Relaxed structures: PtPb4

Films of PtPb4 with (001) faces were cut to different thicknesses. Each has the bulk's composition, and bare surfaces. The in-plane lattice was held at the bulk's, and all atoms relaxed.

The (001) surface of PtPb4 (Ccce), 6.7 Å film, relaxed in PBEsol (VASP):
10
Lattice="6.9015 -0.0023 0 -3.2431 5.8544 0 0 0 18.6471" pbc="T T F"
Pb 0.516 1.899 6.72
Pb 3.143 3.953 6.72
Pt -1.622 2.927 7.986
Pb 5.015 0.225 8.569
Pb -1.357 5.628 8.569
Pb 0.264 2.7 10.079
Pb 3.394 3.152 10.079
Pt 0 0 10.661
Pb 4.764 1.026 11.927
Pb -1.106 4.826 11.927

The (001) surface of PtPb4 (Ccce), 10.0 Å film, relaxed in PBEsol (VASP):
15
Lattice="6.9015 -0.0023 0 -3.2431 5.8544 0 0 0 21.9871" pbc="T T F"
Pb 0.396 1.787 6.511
Pb 3.262 4.066 6.511
Pt -1.622 2.927 7.925
Pb 5.124 0.179 8.645
Pb -1.466 5.673 8.645
Pb 0.286 2.608 9.923
Pb 3.373 3.244 9.923
Pt 0 0 10.994
Pb 4.539 1.139 12.064
Pb -0.881 4.714 12.064
Pb 0.789 1.603 13.342
Pb 2.869 4.249 13.342
Pt -1.622 2.927 14.062
Pb 5.177 0.609 15.476
Pb -1.518 5.243 15.476

The (001) surface of PtPb4 (Ccce), 13.4 Å film, relaxed in PBEsol (VASP):
20
Lattice="6.9015 -0.0023 0 -3.2431 5.8544 0 0 0 25.3271" pbc="T T F"
Pb 0.454 1.857 6.587
Pb 3.205 3.995 6.587
Pt -1.622 2.927 7.938
Pb 5.127 0.189 8.702
Pb -1.469 5.663 8.702
Pb 0.296 2.623 9.924
Pb 3.363 3.229 9.924
Pt 0 0 11.035
Pb 4.531 1.198 12.106
Pb -0.872 4.654 12.106
Pb 0.749 1.727 13.221
Pb 2.909 4.125 13.221
Pt -1.622 2.927 14.292
Pb 4.984 0.302 15.403
Pb -1.326 5.55 15.403
Pb 0.153 2.736 16.626
Pb 3.506 3.116 16.626
Pt 0 0 17.389
Pb 4.826 1.068 18.74
Pb -1.168 4.784 18.74
